Relaxed structures: PbSnSbCl

In PbSnSbCl, every Pb atom was replaced by Ge, Cd or Ba. Each began in the structure of PbSnSbCl, and the atoms and the lattice relaxed within its symmetry.

PbSnSbCl (Amm2), unstable to distortion according to a learned potential, relaxed in PBEsol (VASP):
{"group": "Amm2", "cell": {"a": 3.479, "b": 4.779, "c": 14.055}, "sites": [["Cl", "2a", 0, 0, 0.6205], ["Pb", "2a", 0, 0, 0.9205], ["Sb", "2b", 0.5, 0, 0.3329], ["Sn", "2b", 0.5, 0, 0.1261]]}

BaSnSbCl (Amm2), held on the lattice of PbSnSbCl, relaxed in PBEsol (VASP):
{"group": "Amm2", "cell": {"a": 3.48, "b": 4.777, "c": 14.058}, "sites": [["Ba", "2a", 0, 0, 0.9352], ["Cl", "2a", 0, 0, 0.5983], ["Sb", "2b", 0.5, 0, 0.3285], ["Sn", "2b", 0.5, 0, 0.1379]]}
